Relaxed structures: ZnV2Se4

Biaxial strain was applied to ZnV2Se4 in the (001) plane. Positive strain is tensile. Indices refer to the conventional cell of the ordered crystal (C2/m). The atoms and the rest of the lattice relaxed, so that the only stress is the imposed one.

ZnV2Se4 (C2/m), +0.5% biaxial strain in the (001) plane, relaxed in r2SCAN (VASP):
{"group": "C2/m", "cell": {"a": 13.752, "b": 3.468, "c": 6.114, "beta": 116.28}, "sites": [["Se", "4i", 0.1126, 0, 0.763], ["Se", "4i", 0.1452, 0.5, 0.3063], ["V", "4i", 0.2467, 0.5, 0.8127], ["Zn", "2a", 0, 0, 0]]}

ZnV2Se4 (C2/m), +0.5% biaxial strain in the (001) plane, relaxed in PBEsol (GPAW):
{"group": "C2/m", "cell": {"a": 13.558, "b": 3.4, "c": 6.019, "beta": 115.53}, "sites": [["Se", "4i", 0.1096, 0, 0.4598], ["Se", "4i", 0.1467, 0.5, 0.9809], ["V", "4i", 0.2454, 0.5, 0.6814], ["Zn", "2a", 0, 0, 0]]}

ZnV2Se4 (C2/m), +1% biaxial strain in the (001) plane, relaxed in r2SCAN (VASP):
{"group": "C2/m", "cell": {"a": 13.746, "b": 3.486, "c": 6.105, "beta": 115.86}, "sites": [["Se", "4i", 0.1131, 0, 0.7641], ["Se", "4i", 0.1453, 0.5, 0.3067], ["V", "4i", 0.2468, 0.5, 0.8128], ["Zn", "2a", 0, 0, 0]]}

ZnV2Se4 (C2/m), +1% biaxial strain in the (001) plane, relaxed in PBEsol (GPAW):
{"group": "C2/m", "cell": {"a": 13.625, "b": 3.417, "c": 6.012, "beta": 115.81}, "sites": [["Se", "4i", 0.1102, 0, 0.4602], ["Se", "4i", 0.1468, 0.5, 0.9808], ["V", "4i", 0.2456, 0.5, 0.6814], ["Zn", "2a", 0, 0, 0]]}

ZnV2Se4 (C2/m), +1.5% biaxial strain in the (001) plane, relaxed in r2SCAN (VASP):
{"group": "C2/m", "cell": {"a": 13.741, "b": 3.503, "c": 6.095, "beta": 115.44}, "sites": [["Se", "4i", 0.1137, 0, 0.7654], ["Se", "4i", 0.1455, 0.5, 0.3072], ["V", "4i", 0.2469, 0.5, 0.8129], ["Zn", "2a", 0, 0, 0]]}

ZnV2Se4 (C2/m), +1.5% biaxial strain in the (001) plane, relaxed in PBEsol (GPAW):
{"group": "C2/m", "cell": {"a": 13.681, "b": 3.434, "c": 6.004, "beta": 115.97}, "sites": [["Se", "4i", 0.1107, 0, 0.761], ["Se", "4i", 0.1469, 0.5, 0.3131], ["V", "4i", 0.2458, 0.5, 0.8102], ["Zn", "2a", 0, 0, 0]]}

ZnV2Se4 (C2/m), +1.5% biaxial strain in the (001) plane, other dimensions held, relaxed in r2SCAN (VASP):
{"group": "C2/m", "cell": {"a": 13.836, "b": 3.503, "c": 6.141, "beta": 115.96}, "sites": [["Se", "4i", 0.1141, 0, 0.7656], ["Se", "4i", 0.1456, 0.5, 0.3054], ["V", "4i", 0.2469, 0.5, 0.8131], ["Zn", "2a", 0, 0, 0]]}

ZnV2Se4 (C2/m), +1.5% biaxial strain in the (001) plane, other dimensions held, relaxed in PBEsol (GPAW):
{"group": "C2/m", "cell": {"a": 13.693, "b": 3.434, "c": 6.044, "beta": 115.57}, "sites": [["Se", "4i", 0.1112, 0, 0.4603], ["Se", "4i", 0.1473, 0.5, 0.9828], ["V", "4i", 0.2454, 0.5, 0.6814], ["Zn", "2a", 0, 0, 0]]}
